Rb6Cl5Br (Cmmm)

This crystal was derived from Cs6Cl5Br (Cmmm; itself made from CsCl by substitution) by replacing Cs by Rb.

PBEsol: plane-wave DFT (GPAW), gave the structure
HSE06: hybrid DFT (VASP), at the PBEsol geometry
PET-OMAD-S: machine-learned potential, relaxed for itself
TPSS: meta-GGA DFT (Quantum ESPRESSO), at the PBEsol geometry

Computing times, on virtual CPUs of a shared server
Method | k-points | One run
PBEsol (GPAW) | 3×3×6 | 5.6 min on 2 CPUs
TPSS (Quantum ESPRESSO) | 3×3×6 | not given
HSE06 (VASP) | 2×2×3 | not given
PET-OMAD-S | n/a | under 1 s on 1 CPU
One run is the wall time to compute the 12-atom cell from scratch, at fixed geometry with those k-points, plus any analysis of its bands, orbitals and charges, which differs between methods.

The formation energy's elemental references include the Br2 molecule.

Orthorhombic, Cmmm (No. 65), with a = 7.833 Å, b = 23.498 Å, c = 3.916 Å
Cl 2c (0, 1/2, 1/2), 4j (0, 0.1676, 1/2), 4j (0, 0.3324, 1/2)
Br 2d (0, 0, 1/2)
Rb 8p (0.255, 0.0854, 0), 4e (1/4, 1/4, 0)

At 0 K, PET-OMAD-S finds no imaginary vibration in a supercell of 48 atoms.

Property | Method and value
Band gap (eV) | PBEsol gives 4.42, HSE06 gives 5.87, TPSS gives 4.89
Formation energy (eV/atom) | PBEsol gives −1.940, PET-OMAD-S gives −1.916
Volume per atom (Å³) | PBEsol gives 30.04, PET-OMAD-S gives 30.11
Bulk modulus (GPa) | PET-OMAD-S gives 19
Harmonic-mean electron mass (m_e) | PBEsol gives 0.348

In PBEsol the gap is direct; the valence edge is mainly Br p; the conduction edge is mainly Rb s and Cl s.